Relaxed structures: Sc

In pure Sc, every Sc atom was replaced by Y or Cd. Each began in the structure of Sc, and the atoms and the lattice relaxed within its symmetry.

Y (P63/mmc), relaxed in revPBE (ABINIT):
{"group": "P6_3/mmc", "cell": {"a": 3.686, "c": 5.748}, "sites": [["Y", "2c", "1/3", "2/3", 0.25]]}

Cd (P63/mmc), relaxed in revPBE (ABINIT):
{"group": "P6_3/mmc", "cell": {"a": 3.112, "c": 5.692}, "sites": [["Cd", "2c", "1/3", "2/3", 0.25]]}

Cd (P63/mmc), relaxed in r2SCAN (VASP):
{"group": "P6_3/mmc", "cell": {"a": 3.009, "c": 5.554}, "sites": [["Cd", "2c", "1/3", "2/3", 0.25]]}
